Sr3TiO5 (I4/mcm)

This crystal was modelled from Ba3TiO5 (I4/mcm) by replacing Ba by Sr.

Method
The geometry is from PBEsol (GPAW, 800 eV cutoff) under symmetry constraints. Values from local-orbital LDA+U (SIESTA; U = 3 eV on Ti 3d) and the machine-learned potential MACE-MPA-0 follow a separate relaxation.

Computing times, on virtual CPUs of a shared server
Method | k-points | One run
PBEsol (GPAW) | 4×4×4 | 4.7 min on 8 CPUs
LDA+U (SIESTA) | 4×4×4 | not given
r2SCAN (Quantum ESPRESSO) | 4×4×4 | not given
MACE-MPA-0 | n/a | under 1 s on 1 CPU
One run is the wall time to compute the 18-atom cell from scratch, at fixed geometry with those k-points, plus any analysis of its bands, orbitals and charges, which differs between methods.

A machine-learned potential finds that this structure, once disturbed, distorts and gains at least 5 meV per atom.

Structure
The crystal is tetragonal (I4/mcm). Its primitive cell in fractional coordinates:
a, b, c = 7.486, 7.486, 7.486 Å; α, β, γ = 125.53°, 125.53°, 80.67°
O 0.7988 0.2988 0.7931
O 0.2012 0.7012 0.2069
O 0.5058 0.0058 0.2069
O 0.2988 0.5058 0.5
O 0.9942 0.2012 0.5
O 0.4942 0.9942 0.7931
O 0.7012 0.4942 0.5
O 0.0058 0.7988 0.5
O 0 0 0
O 0.5 0.5 0
Ti 0.75 0.25 0.5
Ti 0.25 0.75 0.5
Sr 0.25 0.25 0
Sr 0.75 0.75 0
Sr 0.1783 0.6783 0.8566
Sr 0.8217 0.3217 0.1434
Sr 0.6783 0.8217 0.5
Sr 0.3217 0.1783 0.5

Stability
At 0 K, MACE-MPA-0 finds it unstable, with imaginary vibration at the zone centre (down to 87i cm⁻¹).

Properties
Method | Band gap (eV) | Formation energy (eV/atom) | Volume per atom (Å³) | Bulk modulus (GPa)
PBEsol | 3.01 | −2.989 | 14.89 | n/a
LDA+U | 2.78 | n/a | 14.27 | n/a
MACE-MPA-0 | n/a | −3.076 | 15.73 | 72

In PBEsol the valence edge is mainly O p; the conduction edge is mainly Ti d and Sr d.